Cubic Sc6Sn2C from first principles

This crystal was derived from Sc6Sn2O (Fm-3m) by replacing O by C.

How was it computed?
r2SCAN: meta-GGA DFT (our DFT code), gave the structure
HSE06: hybrid DFT (our DFT code), relaxed for itself
PBEsol: plane-wave DFT (our DFT code), relaxed for itself

Computing times, on virtual CPUs of a shared AMD EPYC server
Method | k-points | One run
r2SCAN (our DFT code) | 6×6×6 | 22 s on 1 CPU
PBEsol (our DFT code) | 6×6×6 | 13 s on 1 CPU
mBEEF (VASP) | 6×6×6 | not given
LAK (VASP) | 6×6×6 | not given
HSE06 (our DFT code) | 6×6×6 | 39 s on 6 CPUs
HSE12 (our DFT code) | 6×6×6 | 41 s on 6 CPUs
One run is the wall time to compute the 9-atom cell from scratch, at fixed geometry with those k-points, plus any analysis of its bands, orbitals and charges, which differs between methods.

The formation energy's elemental references include diamond-cubic C. The resistivity is only the part that phonons cause in a perfect, ordered crystal, by the Boltzmann equation with harmonic phonons and no thermal expansion. In tests, half of 74 compounds measured 1.1 to 2 times r2SCAN's value, or 1.2 to 2.1 times PBEsol's, in part from their defects. A quarter measured more, carbides often several times as much, and a few about a third less than was computed. HSE06 tends to make a metal's bands too wide and its moments too large, so a GGA is often nearer to measurement.

Where are the atoms?
data_Sc6Sn2C
_symmetry_space_group_name_H-M 'Fm-3m'
_symmetry_Int_Tables_number 225
_cell_length_a 9.052
_cell_length_b 9.052
_cell_length_c 9.052
_cell_angle_alpha 90
_cell_angle_beta 90
_cell_angle_gamma 90
loop_
_atom_site_label
_atom_site_fract_x
_atom_site_fract_y
_atom_site_fract_z
C1 0 0 0
Sc1 0 0 0.2453
Sn1 0.25 0.25 0.25

What does the calculation predict?
Method | Formation energy (eV/atom) | Volume per atom (Å³) | Resistivity from phonons at 300 K (mean over directions), in μΩ cm | Bulk modulus (GPa)
r2SCAN | −0.721 | 20.60 | 52.5 | n/a
HSE06 | −0.695 | 20.58 | n/a | 82
PBEsol | −0.688 | 19.95 | 45.0 | 82

It has no band gap in r2SCAN, and the states at the Fermi level are mainly Sc d. It has none in HSE06 or HSE12 either.

What is known of its stability?
At 0 K, r2SCAN finds no imaginary vibration in a supercell of 72 atoms.